RhNi3 (Pmmn)

The starting structure is a calculated one from the Alexandria database (agm003264827).

How was it computed?
Our DFT code relaxed the cell in r2SCAN, with our DFT code's soft PAW datasets, plane waves to 500 eV, Gaussian smearing of 0.1 eV. That geometry also served for the hybrid HSE06 (our DFT code). A copy was also relaxed with PBEsol (our DFT code) and the machine-learned potential PET-OMat-S.

Computing times, on virtual CPUs of a shared AMD EPYC server
Method | k-points | One run
r2SCAN (our DFT code) | 9×7×8 | 2.8 min on 1 CPU
r2SCAN (VASP) | 9×7×8 | not given
PBEsol (our DFT code) | 9×7×8 | 92 s on 1 CPU
r2SCAN+rVV10 (our DFT code) | 9×7×8 | 55 s on 2 CPUs
HSE06 (our DFT code) | 9×7×8 | 98 s on 16 CPUs
PET-OMat-S | n/a | under 1 s on 1 CPU
PBEsol+DMFT (w2dynamics) | 8×8×8 | not given
One run is the wall time to compute the 8-atom cell from scratch, at fixed geometry with those k-points, plus any analysis of its bands, orbitals and charges, which differs between methods. DMFT's k-points and times are for primitive cells, which can have fewer atoms, and one run covers its bands and all the iterations of its loop.

r2SCAN tends to overstate a metal's moments. HSE06 tends to make a metal's bands too wide and its moments too large, so a GGA is often nearer to measurement. The density of states is a broadened average over interpolated bands, and can be 20% or more from the value at the Fermi level itself. Bulk RhNi3 was computed with parallel spins. At its relaxed geometry under PBEsol, one antiparallel start ends about 40 meV per magnetic atom higher, and no other order was tried.

Where are the atoms?
The crystal is orthorhombic (Pmmn). Its primitive cell in POSCAR format:
RhNi3
1.0
4.1063 0 0
0 5.0816 0
0 0 4.4065
Ni Rh
6 2
Direct
0.5 0.5 0.1765
0 0 0.8235
0.5 0.2497 0.6615
0 0.2503 0.3385
0.5 0.7503 0.6615
0 0.7497 0.3385
0.5 0 0.1608
0 0.5 0.8392

What is known of its stability?
At 0 K, PBEsol finds no imaginary vibration at the zone centre.

What does the calculation predict?
Property | r2SCAN | HSE06 | PBEsol | PET-OMat-S
Formation energy (eV/atom) | 0.017 | n/a | 0.038 | 0.026
Spin moment per atom (μB) | 0.87 | 0.92 | 0.74 | n/a
Volume per atom (Å³) | 11.49 | n/a | 11.33 | 11.77
Bulk modulus (GPa) | n/a | n/a | 238 | 208
Density of states at E_F (states/eV per atom) | 1.21 | 0.38 | 1.42 | n/a
Shear modulus (GPa) | n/a | n/a | 85 | 80
Debye temperature from elasticity (K) | n/a | n/a | 429 | 417

It has no band gap in r2SCAN, and the states at the Fermi level are mainly Ni d. It has none in HSE06 either. Dynamical mean-field theory (PBEsol+DMFT in w2dynamics; U = 8.5 eV and J = 0.93 eV on Ni d; U = 4.5 eV and J = 0.67 eV on Rh d) describes the paramagnet at 600 K. Such results depend on U and J. The paramagnet is a Fermi liquid. It has a mass enhancement of 1.8 and no large unscreened d moment.